Relaxed structures: MgLa2

Films of MgLa2 with (001) faces were cut to different thicknesses. Each has the bulk's composition, and bare surfaces. Indices refer to the conventional cell of the ordered crystal (Cmcm). The in-plane lattice was held at the bulk's, and all atoms relaxed.

The (001) surface of MgLa2 (Cmcm), 5.7 Å film, relaxed in r2SCAN (doubtful: the cells may differ in a second way, such as a distortion that only some of them made, so their differences needn't come from the stated change):
6
Lattice="9.1747 -0.0384 0 -0.8328 3.858 0 0 0 15.8578" pbc="T T F"
Mg 0.765 2.184 5.975
La 4.183 0.903 6.402
La 6.841 3.496 7.236
La 1.501 0.324 8.622
La 4.159 2.917 9.456
Mg 7.577 1.636 9.883

The (001) surface of MgLa2 (Cmcm), 5.7 Å film, relaxed in PBEsol (doubtful: the cells may differ in a second way, such as a distortion that only some of them made, so their differences needn't come from the stated change):
6
Lattice="8.9658 0.0001 0 -0.7984 3.6984 0 0 0 15.8578" pbc="T T F"
Mg 0.703 2.087 5.909
La 4.073 0.879 6.423
La 6.658 3.373 7.312
La 1.51 0.326 8.545
La 4.094 2.819 9.434
Mg 7.464 1.611 9.949

The (001) surface of MgLa2 (Cmcm), 8.6 Å film, relaxed in r2SCAN (doubtful: the cells may differ in a second way, such as a distortion that only some of them made, so their differences needn't come from the stated change):
9
Lattice="9.1747 -0.0384 0 -0.8328 3.858 0 0 0 18.7156" pbc="T T F"
La 4.203 0.907 6.413
Mg 0.932 2.22 6.588
La 6.844 3.496 6.664
La 1.323 0.286 9.358
Mg 7.246 1.564 9.358
La 4.078 2.899 9.358
Mg 0.932 2.22 12.128
La 6.844 3.496 12.051
La 4.203 0.907 12.303

The (001) surface of MgLa2 (Cmcm), 8.6 Å film, relaxed in PBEsol (doubtful: the cells may differ in a second way, such as a distortion that only some of them made, so their differences needn't come from the stated change):
9
Lattice="8.9658 0.0001 0 -0.7984 3.6984 0 0 0 18.7156" pbc="T T F"
La 4.118 0.889 6.463
Mg 0.891 2.128 6.585
La 6.669 3.375 6.657
La 1.372 0.296 9.358
Mg 7.138 1.541 9.358
La 3.979 2.794 9.358
Mg 0.891 2.128 12.131
La 6.669 3.375 12.059
La 4.118 0.889 12.252

The (001) surface of MgLa2 (Cmcm), 11.4 Å film, relaxed in r2SCAN (doubtful: the cells may differ in a second way, such as a distortion that only some of them made, so their differences needn't come from the stated change):
12
Lattice="9.1747 -0.0384 0 -0.8328 3.858 0 0 0 21.5735" pbc="T T F"
La 4.342 0.937 6.3
Mg 1.065 2.249 6.344
La 6.951 3.519 6.922
La 1.488 0.321 9.094
La 4.32 2.951 9.352
Mg 7.499 1.619 9.661
Mg 0.843 2.201 11.912
La 4.022 0.868 12.222
La 6.854 3.498 12.48
La 1.391 0.3 14.651
Mg 7.276 1.571 15.229
La 4 2.882 15.274

The (001) surface of MgLa2 (Cmcm), 11.4 Å film, relaxed in PBEsol (doubtful: the cells may differ in a second way, such as a distortion that only some of them made, so their differences needn't come from the stated change):
12
Lattice="8.9658 0.0001 0 -0.7984 3.6984 0 0 0 21.5735" pbc="T T F"
Mg 1.085 2.17 6.217
La 4.338 0.936 6.333
La 6.841 3.412 7.011
La 1.554 0.335 8.986
La 4.197 2.841 9.355
Mg 7.357 1.588 9.75
Mg 0.81 2.11 11.823
La 3.97 0.857 12.218
La 6.614 3.363 12.587
La 1.327 0.286 14.562
La 3.83 2.762 15.24
Mg 7.083 1.529 15.357

The (001) surface of MgLa2 (Cmcm), 14.3 Å film, relaxed in r2SCAN (doubtful: the cells may differ in a second way, such as a distortion that only some of them made, so their differences needn't come from the stated change):
15
Lattice="9.1747 -0.0384 0 -0.8328 3.858 0 0 0 24.4313" pbc="T T F"
La 4.173 0.901 6.282
Mg 0.974 2.229 6.614
La 6.864 3.501 6.715
La 4.252 2.937 9.29
La 1.441 0.311 9.376
Mg 7.456 1.609 9.439
La 3.904 0.843 12.216
Mg 0.681 2.166 12.216
La 6.728 3.471 12.216
Mg 7.456 1.609 14.992
La 1.441 0.311 15.055
La 4.252 2.937 15.141
La 6.864 3.501 17.717
Mg 0.974 2.229 17.818
La 4.173 0.901 18.15

The (001) surface of MgLa2 (Cmcm), 14.3 Å film, relaxed in PBEsol (doubtful: the cells may differ in a second way, such as a distortion that only some of them made, so their differences needn't come from the stated change):
15
Lattice="8.9658 0.0001 0 -0.7984 3.6984 0 0 0 24.4313" pbc="T T F"
La 4.077 0.88 6.38
Mg 0.893 2.128 6.611
La 6.663 3.374 6.749
La 4.162 2.834 9.337
La 1.525 0.329 9.369
Mg 7.364 1.59 9.469
La 3.839 0.829 12.216
Mg 0.64 2.074 12.216
La 6.502 3.339 12.216
Mg 7.364 1.59 14.962
La 1.525 0.329 15.062
La 4.162 2.834 15.095
La 6.663 3.374 17.682
Mg 0.893 2.128 17.82
La 4.077 0.88 18.051
